Relaxed structures: Fe2CoNi

In Fe2CoNi, every Co atom was replaced by Mn, Cu, Ru or Pt. Each began in the structure of Fe2CoNi, and the atoms and the lattice relaxed within its symmetry.

Fe2RuNi (R-3m), held on the lattice of Fe2CoNi, spin-polarized, relaxed in PBEsol (VASP):
{"group": "R-3m", "cell": {"a": 2.481, "c": 24.271}, "sites": [["Fe", "6c", 0, 0, 0.2476], ["Ni", "3b", 0, 0, 0.5], ["Ru", "3a", 0, 0, 0]]}
